Crystal record: Fe4Sn2O9F2 (C2/m)

The starting structure is that of Pb2Ti4O9F2 (C2/m), with Ti replaced by Fe, and Pb replaced by Sn.

Method
VASP relaxed the atoms and the lattice in PBE+U, with PBE PAW potentials (O, F, Fe_pv, Sn_d), a 520 eV cutoff, Gaussian smearing of 0.05 eV, U = 5.3 eV on Fe d and 7×7×7 k-points along the computed cell's own vectors. r2SCAN was run once at that geometry, with no U, from the same starting spins. The spins are collinear and spin–orbit coupling is left out, so no moment has an orbital part. An atom's moment is the part within a sphere round it, so the atoms' moments needn't add up to the cell's. In a test, such moments on V to Ni lay typically 0.2 to 0.4 μB from measured ordered moments. In a test, a search of spin orders like the one below ended with antiparallel spins for three in four known antiferromagnets, and with parallel ones for seven in eight ferromagnets.

Computing times, on virtual CPUs of a shared Intel Xeon server
Method | k-points | Work | Runs | Total CPU time
PBE+U (VASP) | 7×7×7 | 1 cell of 17 atoms, relaxed | 6 | 15 h
r2SCAN (VASP) | 7×7×7 | 1 cell of 17 atoms, fixed geometry | 1 | 8 h
A total includes any relaxation, mostly from another method's geometry, and further runs for band edges, spin states, other properties or references, whose cells and meshes can differ.

The atoms moved far, or the cell changed much in shape, as it relaxed. So its bonds may not be those of the starting structure. The PBE+U formation energy is against the pure elements, each relaxed by the same method but with no U on Fe. It includes the fitted corrections of Wang et al. (2021) that the Materials Project uses: −0.687 eV for each O, −0.462 eV for each F and −2.256 eV for each Fe. In a test on known compounds, such values lay typically 0.05 eV per atom from measured enthalpies, and over 0.18 in one case of ten. It doesn't show whether the crystal is stable against other compounds.

Structure
The crystal is monoclinic (C2/m). Its 17-atom cell in POSCAR format:
Fe4Sn2O9F2
1.0
0 -3.2971 0
-6.713 1.6485 0.7369
0.4876 1.6485 -10.4854
O F Fe Sn
9 2 4 2
Direct
0.187 0.1019 0.272
0.813 0.8981 0.728
0.8576 0.192 0.5232
0.1424 0.808 0.4768
0.5 0 0
0.4444 0.5109 0.378
0.5556 0.4891 0.622
0.4902 0.7677 0.2126
0.5098 0.2323 0.7874
0.7685 0.3763 0.1607
0.2315 0.6237 0.8393
0.6143 0.0567 0.1718
0.3857 0.9433 0.8282
0.6539 0.7485 0.5592
0.3461 0.2515 0.4408
0.0371 0.3606 0.7136
0.9629 0.6394 0.2864

Spin moments in μB, in the same order of atoms:
PBE+U: 0.04 −0.04 −0.19 0.19 0.00 −0.03 0.03 0.06 −0.06 0.03 −0.03 4.20 −4.20 4.25 −4.25 −0.01 0.01
r2SCAN: 0.06 −0.06 −0.26 0.26 0.00 −0.05 0.05 0.07 −0.07 0.04 −0.04 3.95 −3.95 4.03 −4.03 −0.01 0.01

Results
Property | Method and value
Net spin moment of the 17-atom cell | PBE+U gives 0.00 μB, r2SCAN gives 0.00 μB
Formation energy | PBE+U gives −1.887 eV/atom
Volume | PBE+U gives 13.58 Å³ per atom

In PBE+U the state given has antiparallel spins that cancel, and a gap at the computed k-points. Its spins started with sizes of 5 μB on Fe. The crystal was first relaxed from a start with parallel spins, and two other patterns of signs were then tried at that geometry. The lower lay 160 meV per atom of Fe below the first state, so it was relaxed in its turn and is the one given. The first had parallel spins, with a net moment of 20.00 μB for this cell. An order that wasn't tried may lie lower. The relaxation kept the symmetry of the atoms and their starting spins. Any distortions of under 0.02 Å were then averaged out.